Relaxed structures: AlTaO4

In AlTaO4, one Ta atom in 4 was replaced by Ti, Hf or W. All runs used one cell of 24 atoms, in which the atoms and the lattice relaxed.

Ti substituting for Ta in AlTaO4 (Cmmm), 1 in 4, relaxed in PBEsol (VASP):
{"group": "Immm", "cell": {"a": 6.383, "b": 6.493, "c": 11.832}, "sites": [["Al", "4j", 0, 0.5, 0.1239], ["Al", "4j", 0, 0.5, 0.3763], ["O", "4e", 0.1946, 0.5, 0.5], ["O", "4f", 0.1918, 0.5, 0], ["O", "8l", 0, 0.2018, 0.1233], ["O", "8l", 0, 0.2026, 0.3746], ["O", "8m", 0.1911, 0.5, 0.2489], ["Ta", "2c", 0, 0, 0.5], ["Ta", "4i", 0, 0, 0.2446], ["Ti", "2a", 0, 0, 0]]}

Hf substituting for Ta in AlTaO4 (Cmmm), 1 in 4, relaxed in PBEsol (VASP):
{"group": "Immm", "cell": {"a": 6.428, "b": 6.505, "c": 12.013}, "sites": [["Al", "4j", 0, 0.5, 0.126], ["Al", "4j", 0, 0.5, 0.3757], ["Hf", "2a", 0, 0, 0], ["O", "4e", 0.185, 0.5, 0.5], ["O", "4f", 0.1914, 0.5, 0], ["O", "8l", 0, 0.2014, 0.3759], ["O", "8l", 0, 0.2061, 0.1308], ["O", "8m", 0.1917, 0.5, 0.2506], ["Ta", "2c", 0, 0, 0.5], ["Ta", "4i", 0, 0, 0.2489]]}

W substituting for Ta in AlTaO4 (Cmmm), 1 in 4, spin-polarized, relaxed in PBEsol (VASP):
{"group": "Immm", "cell": {"a": 6.379, "b": 6.536, "c": 11.815}, "sites": [["Al", "4j", 0, 0.5, 0.1234], ["Al", "4j", 0, 0.5, 0.3719], ["O", "4e", 0.1978, 0.5, 0.5], ["O", "4f", 0.1922, 0.5, 0], ["O", "8l", 0, 0.2031, 0.3747], ["O", "8l", 0, 0.2064, 0.123], ["O", "8m", 0.1921, 0.5, 0.2499], ["Ta", "2c", 0, 0, 0.5], ["Ta", "4i", 0, 0, 0.2466], ["W", "2a", 0, 0, 0]]}
